Relaxed structures: BiSb3

In BiSb3, a fraction x of the Bi atoms was replaced by As. Every composition used one cell of 8 atoms with 2 of these sites, and the atoms and the lattice relaxed.

BiSb3 (R-3m), relaxed in r2SCAN (VASP):
{"group": "R-3m", "cell": {"a": 8.801, "c": 11.843}, "sites": [["Bi", "6c", 0, 0, 0.2673], ["Sb", "18h", 0.0058, 0.5029, 0.7301]]}

BiSb3 (R-3m), relaxed in PBEsol (VASP):
{"group": "R-3m", "cell": {"a": 8.763, "c": 11.293}, "sites": [["Bi", "6c", 0, 0, 0.2649], ["Sb", "18h", 0.0051, 0.5026, 0.7346]]}

BiSb3 (R-3m), relaxed in PBEsol+D3 (GPAW):
{"group": "R-3m", "cell": {"a": 8.712, "c": 11.129}, "sites": [["Bi", "6c", 0, 0, 0.2646], ["Sb", "18h", 0.0051, 0.5026, 0.7353]]}

BiSb3 (R-3m), relaxed in SCAN (VASP):
{"group": "R-3m", "cell": {"a": 8.801, "c": 11.31}, "sites": [["Bi", "6c", 0, 0, 0.267], ["Sb", "18h", 0.0062, 0.5031, 0.7356]]}

BiSb6As (R3m), relaxed in PBEsol+D3 (GPAW):
{"group": "R3m", "cell": {"a": 8.535, "c": 11.009}, "sites": [["As", "3a", 0, 0, 0.2721], ["Bi", "3a", 0, 0, 0.7394], ["Sb", "9b", 0.1699, 0.3398, 0.597], ["Sb", "9b", 0.1736, 0.3473, 0.0658]]}

BiSb6As (R3m), relaxed in SCAN (VASP):
{"group": "R3m", "cell": {"a": 8.622, "c": 11.234}, "sites": [["As", "3a", 0, 0, 0.2756], ["Bi", "3a", 0, 0, 0.738], ["Sb", "9b", 0.1704, 0.3408, 0.5968], ["Sb", "9b", 0.1749, 0.3499, 0.0653]]}

Sb3As (R-3m), relaxed in r2SCAN (VASP):
{"group": "R-3m", "cell": {"a": 8.431, "c": 11.512}, "sites": [["As", "6c", 0, 0, 0.2791], ["Sb", "18h", 0.0093, 0.5047, 0.2686]]}

Sb3As (R-3m), relaxed in PBEsol (VASP):
{"group": "R-3m", "cell": {"a": 8.414, "c": 10.918}, "sites": [["As", "6c", 0, 0, 0.2701], ["Sb", "18h", 0.0094, 0.5047, 0.2662]]}

Sb3As (R-3m), relaxed in SCAN (VASP):
{"group": "R-3m", "cell": {"a": 8.449, "c": 11.069}, "sites": [["As", "6c", 0, 0, 0.2727], ["Sb", "18h", 0.0108, 0.5054, 0.2671]]}
